Relaxed structures: CrTiCN

In CrTiCN, every Ti atom was replaced by Zr or Nb. Each began in the structure of CrTiCN, and the atoms and the lattice relaxed within its symmetry.

CrTiCN (R3m), spin-polarized, relaxed in PBE (VASP):
{"group": "R3m", "cell": {"a": 3.004, "c": 14.33}, "sites": [["C", "3a", 0, 0, 0.7454], ["Cr", "3a", 0, 0, 0.004], ["N", "3a", 0, 0, 0.2502], ["Ti", "3a", 0, 0, 0.5004]]}

CrZrCN (R3m), spin-polarized, not the ground state, relaxed in PBE (VASP):
{"group": "R3m", "cell": {"a": 3.181, "c": 14.795}, "sites": [["C", "3a", 0, 0, 0.7404], ["Cr", "3a", 0, 0, 0.0042], ["N", "3a", 0, 0, 0.2544], ["Zr", "3a", 0, 0, 0.5009]]}

CrZrCN (R3m), held on the lattice of CrTiCN, spin-polarized, relaxed in PBE (VASP):
{"group": "R3m", "cell": {"a": 3.004, "c": 14.331}, "sites": [["C", "3a", 0, 0, 0.7387], ["Cr", "3a", 0, 0, 0.0027], ["N", "3a", 0, 0, 0.2583], ["Zr", "3a", 0, 0, 0.5003]]}
